Relaxed structures: Pd2Zn3

Biaxial strain was applied to Pd2Zn3 in the (0001) plane. Positive strain is tensile. The atoms and the rest of the lattice relaxed, so that the only stress is the imposed one.

Pd2Zn3 (P-3m1), relaxed in LDA (SIESTA):
{"group": "P-3m1", "cell": {"a": 4.14, "c": 5.039}, "sites": [["Pd", "2d", "1/3", "2/3", 0.1539], ["Zn", "1a", 0, 0, 0], ["Zn", "2d", "1/3", "2/3", 0.6451]]}

Pd2Zn3 (P-3m1), +1% biaxial strain in the (0001) plane, relaxed in r2SCAN (VASP):
{"group": "P-3m1", "cell": {"a": 4.266, "c": 5.112}, "sites": [["Pd", "2d", "1/3", "2/3", 0.1567], ["Zn", "1a", 0, 0, 0], ["Zn", "2d", "1/3", "2/3", 0.649]]}

Pd2Zn3 (P-3m1), +1% biaxial strain in the (0001) plane, relaxed in PBEsol (GPAW):
{"group": "P-3m1", "cell": {"a": 4.236, "c": 5.081}, "sites": [["Pd", "2d", "1/3", "2/3", 0.1551], ["Zn", "1a", 0, 0, 0], ["Zn", "2d", "1/3", "2/3", 0.6479]]}

Pd2Zn3 (P-3m1), +1% biaxial strain in the (0001) plane, relaxed in TM (VASP):
{"group": "P-3m1", "cell": {"a": 4.232, "c": 5.099}, "sites": [["Pd", "2d", "1/3", "2/3", 0.1563], ["Zn", "1a", 0, 0, 0], ["Zn", "2d", "1/3", "2/3", 0.65]]}

Pd2Zn3 (P-3m1), +1% biaxial strain in the (0001) plane, relaxed in LDA (SIESTA):
{"group": "P-3m1", "cell": {"a": 4.182, "c": 5.002}, "sites": [["Pd", "2d", "1/3", "2/3", 0.1529], ["Zn", "1a", 0, 0, 0], ["Zn", "2d", "1/3", "2/3", 0.6461]]}

Pd2Zn3 (P-3m1), +2% biaxial strain in the (0001) plane, relaxed in r2SCAN (VASP):
{"group": "P-3m1", "cell": {"a": 4.308, "c": 5.081}, "sites": [["Pd", "2d", "1/3", "2/3", 0.1556], ["Zn", "1a", 0, 0, 0], ["Zn", "2d", "1/3", "2/3", 0.6495]]}

Pd2Zn3 (P-3m1), +2% biaxial strain in the (0001) plane, relaxed in PBEsol (GPAW):
{"group": "P-3m1", "cell": {"a": 4.278, "c": 5.05}, "sites": [["Pd", "2d", "1/3", "2/3", 0.154], ["Zn", "1a", 0, 0, 0], ["Zn", "2d", "1/3", "2/3", 0.6485]]}

Pd2Zn3 (P-3m1), +2% biaxial strain in the (0001) plane, relaxed in LDA (SIESTA):
{"group": "P-3m1", "cell": {"a": 4.223, "c": 4.971}, "sites": [["Pd", "2d", "1/3", "2/3", 0.1517], ["Zn", "1a", 0, 0, 0], ["Zn", "2d", "1/3", "2/3", 0.6468]]}

Pd2Zn3 (P-3m1), +3% biaxial strain in the (0001) plane, relaxed in r2SCAN (VASP):
{"group": "P-3m1", "cell": {"a": 4.35, "c": 5.054}, "sites": [["Pd", "2d", "1/3", "2/3", 0.1545], ["Zn", "1a", 0, 0, 0], ["Zn", "2d", "1/3", "2/3", 0.6499]]}

Pd2Zn3 (P-3m1), +3% biaxial strain in the (0001) plane, relaxed in PBEsol (GPAW):
{"group": "P-3m1", "cell": {"a": 4.32, "c": 5.023}, "sites": [["Pd", "2d", "1/3", "2/3", 0.1527], ["Zn", "1a", 0, 0, 0], ["Zn", "2d", "1/3", "2/3", 0.6486]]}

Pd2Zn3 (P-3m1), +3% biaxial strain in the (0001) plane, relaxed in TM (VASP):
{"group": "P-3m1", "cell": {"a": 4.316, "c": 5.048}, "sites": [["Pd", "2d", "1/3", "2/3", 0.1536], ["Zn", "1a", 0, 0, 0], ["Zn", "2d", "1/3", "2/3", 0.6506]]}

Pd2Zn3 (P-3m1), +3% biaxial strain in the (0001) plane, relaxed in LDA (SIESTA):
{"group": "P-3m1", "cell": {"a": 4.265, "c": 4.944}, "sites": [["Pd", "2d", "1/3", "2/3", 0.1503], ["Zn", "1a", 0, 0, 0], ["Zn", "2d", "1/3", "2/3", 0.6471]]}

Pd2Zn3 (P-3m1), +3% biaxial strain in the (0001) plane, other dimensions held, relaxed in r2SCAN (VASP):
{"group": "P-3m1", "cell": {"a": 4.35, "c": 5.149}, "sites": [["Pd", "2d", "1/3", "2/3", 0.1546], ["Zn", "1a", 0, 0, 0], ["Zn", "2d", "1/3", "2/3", 0.6497]]}

Pd2Zn3 (P-3m1), +3% biaxial strain in the (0001) plane, other dimensions held, relaxed in PBEsol (GPAW):
{"group": "P-3m1", "cell": {"a": 4.32, "c": 5.118}, "sites": [["Pd", "2d", "1/3", "2/3", 0.1529], ["Zn", "1a", 0, 0, 0], ["Zn", "2d", "1/3", "2/3", 0.6486]]}

Pd2Zn3 (P-3m1), +3% biaxial strain in the (0001) plane, other dimensions held, relaxed in TM (VASP):
{"group": "P-3m1", "cell": {"a": 4.316, "c": 5.132}, "sites": [["Pd", "2d", "1/3", "2/3", 0.154], ["Zn", "1a", 0, 0, 0], ["Zn", "2d", "1/3", "2/3", 0.6499]]}

Pd2Zn3 (P-3m1), +3% biaxial strain in the (0001) plane, other dimensions held, relaxed in LDA (SIESTA):
{"group": "P-3m1", "cell": {"a": 4.265, "c": 5.038}, "sites": [["Pd", "2d", "1/3", "2/3", 0.1504], ["Zn", "1a", 0, 0, 0], ["Zn", "2d", "1/3", "2/3", 0.6467]]}
